Relaxed structures: La5YO9

One point defect at a time was put into La5YO9: La vacancy (site 2 of 5); La vacancy (site 5 of 5). The perfect cell has 45 atoms. Its lattice was held, and the atoms relaxed.

A neutral La vacancy (site 2 of 5) in La5YO9 (P3m1), 45-atom cell, spin-polarized, relaxed in PBE (Quantum ESPRESSO):
{"group": "P31m", "cell": {"a": 6.765, "c": 18.412}, "sites": [["La", "1a", 0, 0, 0.5857], ["La", "2b", "1/3", "2/3", 0.5803], ["La", "2b", "1/3", "2/3", 0.9199], ["La", "3c", 0, 0.6609, 0.7498], ["La", "3c", 0, 0.6672, 0.4082], ["La", "3c", 0, 0.6676, 0.0863], ["O", "1a", 0, 0, 0.1288], ["O", "1a", 0, 0, 0.4438], ["O", "1a", 0, 0, 0.7303], ["O", "2b", "1/3", "2/3", 0.1319], ["O", "2b", "1/3", "2/3", 0.4471], ["O", "2b", "1/3", "2/3", 0.7857], ["O", "3c", 0, 0.3383, 0.3302], ["O", "3c", 0, 0.373, 0.0166], ["O", "3c", 0, 0.3768, 0.6625], ["O", "3c", 0, 0.6517, 0.8799], ["O", "3c", 0, 0.6701, 0.2269], ["O", "3c", 0, 0.6768, 0.544], ["Y", "1a", 0, 0, 0.2491], ["Y", "2b", "1/3", "2/3", 0.25]]}

A neutral La vacancy (site 5 of 5) in La5YO9 (P3m1), 45-atom cell, spin-polarized, relaxed in PBE (Quantum ESPRESSO):
{"group": "P31m", "cell": {"a": 6.765, "c": 18.412}, "sites": [["La", "1a", 0, 0, 0.4046], ["La", "1a", 0, 0, 0.7453], ["La", "2b", "1/3", "2/3", 0.0857], ["La", "2b", "1/3", "2/3", 0.4082], ["La", "2b", "1/3", "2/3", 0.7464], ["La", "3c", 0, 0.3324, 0.5797], ["La", "3c", 0, 0.3339, 0.9189], ["O", "1a", 0, 0, 0.2603], ["O", "1a", 0, 0, 0.5464], ["O", "1a", 0, 0, 0.8833], ["O", "2b", "1/3", "2/3", 0.2293], ["O", "2b", "1/3", "2/3", 0.5431], ["O", "2b", "1/3", "2/3", 0.8772], ["O", "3c", 0, 0.3237, 0.4461], ["O", "3c", 0, 0.3303, 0.7828], ["O", "3c", 0, 0.3587, 0.1324], ["O", "3c", 0, 0.6176, 0.9951], ["O", "3c", 0, 0.6255, 0.3307], ["O", "3c", 0, 0.6655, 0.6635], ["Y", "3c", 0, 0.3351, 0.2484]]}
